Relaxed structures: MnAlGe

A uniaxial stress strained MnAlGe along [001]. Positive strain is tensile. The atoms and the rest of the lattice relaxed, so that the only stress is the imposed one.

MnAlGe (P4/nmm), -2% uniaxial strain along [001], spin-polarized, relaxed in r2SCAN:
{"group": "P4/nmm", "origin": 2, "cell": {"a": 3.879, "c": 5.858}, "sites": [["Al", "2c", 0.25, 0.25, 0.7021], ["Ge", "2c", 0.25, 0.25, 0.2811], ["Mn", "2a", 0.25, 0.75, 0]]}

MnAlGe (P4/nmm), -2% uniaxial strain along [001], spin-polarized, relaxed in r2SCAN+rVV10:
{"group": "P4/nmm", "origin": 2, "cell": {"a": 3.865, "c": 5.849}, "sites": [["Al", "2c", 0.25, 0.25, 0.7018], ["Ge", "2c", 0.25, 0.25, 0.2811], ["Mn", "2a", 0.25, 0.75, 0]]}

MnAlGe (P4/nmm), -1% uniaxial strain along [001], spin-polarized, relaxed in r2SCAN:
{"group": "P4/nmm", "origin": 2, "cell": {"a": 3.868, "c": 5.918}, "sites": [["Al", "2c", 0.25, 0.25, 0.7012], ["Ge", "2c", 0.25, 0.25, 0.2815], ["Mn", "2a", 0.25, 0.75, 0]]}

MnAlGe (P4/nmm), -1% uniaxial strain along [001], spin-polarized, relaxed in r2SCAN+rVV10:
{"group": "P4/nmm", "origin": 2, "cell": {"a": 3.855, "c": 5.909}, "sites": [["Al", "2c", 0.25, 0.25, 0.7008], ["Ge", "2c", 0.25, 0.25, 0.2815], ["Mn", "2a", 0.25, 0.75, 0]]}

MnAlGe (P4/nmm), +1% uniaxial strain along [001], spin-polarized, relaxed in r2SCAN:
{"group": "P4/nmm", "origin": 2, "cell": {"a": 3.849, "c": 6.037}, "sites": [["Al", "2c", 0.25, 0.25, 0.6995], ["Ge", "2c", 0.25, 0.25, 0.2822], ["Mn", "2a", 0.25, 0.75, 0]]}

MnAlGe (P4/nmm), +1% uniaxial strain along [001], spin-polarized, relaxed in PBEsol:
{"group": "P4/nmm", "origin": 2, "cell": {"a": 3.838, "c": 5.885}, "sites": [["Al", "2c", 0.25, 0.25, 0.7052], ["Ge", "2c", 0.25, 0.25, 0.2743], ["Mn", "2a", 0.25, 0.75, 0]]}

MnAlGe (P4/nmm), +1% uniaxial strain along [001], spin-polarized, relaxed in r2SCAN+rVV10:
{"group": "P4/nmm", "origin": 2, "cell": {"a": 3.836, "c": 6.028}, "sites": [["Al", "2c", 0.25, 0.25, 0.6991], ["Ge", "2c", 0.25, 0.25, 0.2821], ["Mn", "2a", 0.25, 0.75, 0]]}

MnAlGe (P4/nmm), +2% uniaxial strain along [001], spin-polarized, relaxed in r2SCAN:
{"group": "P4/nmm", "origin": 2, "cell": {"a": 3.841, "c": 6.097}, "sites": [["Al", "2c", 0.25, 0.25, 0.6987], ["Ge", "2c", 0.25, 0.25, 0.2825], ["Mn", "2a", 0.25, 0.75, 0]]}

MnAlGe (P4/nmm), +2% uniaxial strain along [001], spin-polarized, relaxed in PBEsol:
{"group": "P4/nmm", "origin": 2, "cell": {"a": 3.829, "c": 5.944}, "sites": [["Al", "2c", 0.25, 0.25, 0.7038], ["Ge", "2c", 0.25, 0.25, 0.2751], ["Mn", "2a", 0.25, 0.75, 0]]}

MnAlGe (P4/nmm), +2% uniaxial strain along [001], spin-polarized, relaxed in r2SCAN+rVV10:
{"group": "P4/nmm", "origin": 2, "cell": {"a": 3.827, "c": 6.088}, "sites": [["Al", "2c", 0.25, 0.25, 0.6983], ["Ge", "2c", 0.25, 0.25, 0.2823], ["Mn", "2a", 0.25, 0.75, 0]]}

MnAlGe (P4/nmm), +2% uniaxial strain along [001], spin-polarized, relaxed in HSE06 (doubtful):
{"group": "P4/nmm", "origin": 2, "cell": {"a": 4.02, "c": 6.189}, "sites": [["Al", "2c", 0.25, 0.25, 0.6927], ["Ge", "2c", 0.25, 0.25, 0.2827], ["Mn", "2a", 0.25, 0.75, 0]]}

MnAlGe (P4/nmm), +2% uniaxial strain along [001], other dimensions held, spin-polarized, relaxed in r2SCAN:
{"group": "P4/nmm", "origin": 2, "cell": {"a": 3.858, "c": 6.097}, "sites": [["Al", "2c", 0.25, 0.25, 0.699], ["Ge", "2c", 0.25, 0.25, 0.2824], ["Mn", "2a", 0.25, 0.75, 0]]}

MnAlGe (P4/nmm), +2% uniaxial strain along [001], other dimensions held, spin-polarized, relaxed in PBEsol:
{"group": "P4/nmm", "origin": 2, "cell": {"a": 3.848, "c": 5.944}, "sites": [["Al", "2c", 0.25, 0.25, 0.7044], ["Ge", "2c", 0.25, 0.25, 0.2746], ["Mn", "2a", 0.25, 0.75, 0]]}

MnAlGe (P4/nmm), +2% uniaxial strain along [001], other dimensions held, spin-polarized, relaxed in r2SCAN+rVV10:
{"group": "P4/nmm", "origin": 2, "cell": {"a": 3.845, "c": 6.088}, "sites": [["Al", "2c", 0.25, 0.25, 0.6988], ["Ge", "2c", 0.25, 0.25, 0.2821], ["Mn", "2a", 0.25, 0.75, 0]]}
